Relaxed structures: W2TiVO8

In W2TiVO8, every V atom was replaced by Nb, Mo, Ru or Ta. Each began in the structure of W2TiVO8, and the atoms and the lattice relaxed within its symmetry.

W2TiVO8 (Cm), relaxed in r2SCAN:
{"group": "Cm", "cell": {"a": 10.027, "b": 3.852, "c": 7.783, "beta": 116.33}, "sites": [["O", "2a", 0.0006, 0, 0.2634], ["O", "2a", 0.0426, 0, 0.7699], ["O", "2a", 0.2012, 0, 0.6005], ["O", "2a", 0.2448, 0, 0.1125], ["O", "2a", 0.2625, 0.5, 0.4038], ["O", "2a", 0.3025, 0.5, 0.8882], ["O", "2a", 0.4651, 0, 0.4919], ["O", "2a", 0.4865, 0, 0.991], ["Ti", "2a", 0.2598, 0, 0.8622], ["V", "2a", 0.2252, 0, 0.349], ["W", "2a", 0.0333, 0, 0.0304], ["W", "2a", 0.4758, 0.5, 0.4872]]}

W2TiVO8 (Cm), relaxed in PBEsol (doubtful: it relaxed to a cell whose proportions differ from the given one's by over 8%):
{"group": "Cm", "cell": {"a": 9.326, "b": 3.884, "c": 7.753, "beta": 115.65}, "sites": [["O", "2a", 0.0086, 0.5, 0.0051], ["O", "2a", 0.0175, 0, 0.7578], ["O", "2a", 0.2234, 0, 0.611], ["O", "2a", 0.2472, 0.5, 0.3768], ["O", "2a", 0.2541, 0, 0.1248], ["O", "2a", 0.2696, 0.5, 0.8785], ["O", "2a", 0.483, 0, 0.4932], ["O", "2a", 0.4943, 0.5, 0.2512], ["Ti", "2a", 0.2652, 0, 0.8837], ["V", "2a", 0.2372, 0, 0.3626], ["W", "2a", 0.0125, 0, 0.012], ["W", "2a", 0.4874, 0.5, 0.4933]]}

W2TiMoO8 (Cm), relaxed in PBEsol:
{"group": "Cm", "cell": {"a": 9.457, "b": 3.936, "c": 7.804, "beta": 116.54}, "sites": [["Mo", "2a", 0.2393, 0, 0.3649], ["O", "2a", 0.0099, 0.5, 0.0058], ["O", "2a", 0.0159, 0, 0.7566], ["O", "2a", 0.2202, 0, 0.614], ["O", "2a", 0.2422, 0.5, 0.3746], ["O", "2a", 0.2532, 0, 0.1166], ["O", "2a", 0.272, 0.5, 0.8776], ["O", "2a", 0.4887, 0, 0.4955], ["O", "2a", 0.4895, 0.5, 0.2507], ["Ti", "2a", 0.2739, 0, 0.887], ["W", "2a", 0.0113, 0, 0.0117], ["W", "2a", 0.484, 0.5, 0.4951]]}

W2TiRuO8 (Cm), relaxed in PBEsol:
{"group": "Cm", "cell": {"a": 9.782, "b": 3.949, "c": 7.75, "beta": 115.69}, "sites": [["O", "2a", 0.0089, 0.5, 0.0089], ["O", "2a", 0.0269, 0, 0.7667], ["O", "2a", 0.2003, 0, 0.5999], ["O", "2a", 0.2418, 0, 0.1024], ["O", "2a", 0.2644, 0.5, 0.3804], ["O", "2a", 0.2877, 0.5, 0.8735], ["O", "2a", 0.4644, 0, 0.4936], ["O", "2a", 0.4987, 0.5, 0.2596], ["Ru", "2a", 0.2272, 0, 0.3547], ["Ti", "2a", 0.2835, 0, 0.8902], ["W", "2a", 0.0154, 0, 0.0164], ["W", "2a", 0.4807, 0.5, 0.5038]]}

W2TiTaO8 (Cm), held on the lattice of W2TiVO8, relaxed in r2SCAN:
{"group": "Cm", "cell": {"a": 10.023, "b": 3.852, "c": 7.784, "beta": 116.31}, "sites": [["O", "2a", 0.0095, 0.5, 0.5053], ["O", "2a", 0.0367, 0, 0.264], ["O", "2a", 0.2114, 0, 0.1101], ["O", "2a", 0.2415, 0, 0.612], ["O", "2a", 0.2575, 0.5, 0.8938], ["O", "2a", 0.2747, 0.5, 0.3819], ["O", "2a", 0.4737, 0, 0.9884], ["O", "2a", 0.4923, 0.5, 0.7525], ["Ta", "2a", 0.274, 0, 0.3823], ["Ti", "2a", 0.2333, 0, 0.8616], ["W", "2a", 0.0157, 0, 0.5135], ["W", "2a", 0.4797, 0.5, 0.9846]]}

W2TiTaO8 (Cm), held on the lattice of W2TiVO8, relaxed in PBEsol (doubtful: it relaxed to a cell whose proportions differ from the given one's by over 8%):
{"group": "Cm", "cell": {"a": 9.33, "b": 3.885, "c": 7.753, "beta": 115.65}, "sites": [["O", "2a", 0.0101, 0, 0.2509], ["O", "2a", 0.0102, 0.5, 0.5037], ["O", "2a", 0.2336, 0, 0.1174], ["O", "2a", 0.2487, 0.5, 0.8784], ["O", "2a", 0.2567, 0.5, 0.3775], ["O", "2a", 0.2572, 0, 0.631], ["O", "2a", 0.49, 0, 0.9951], ["O", "2a", 0.4942, 0.5, 0.749], ["Ta", "2a", 0.2589, 0, 0.3814], ["Ti", "2a", 0.2442, 0, 0.8703], ["W", "2a", 0.0097, 0, 0.5078], ["W", "2a", 0.4866, 0.5, 0.9875]]}
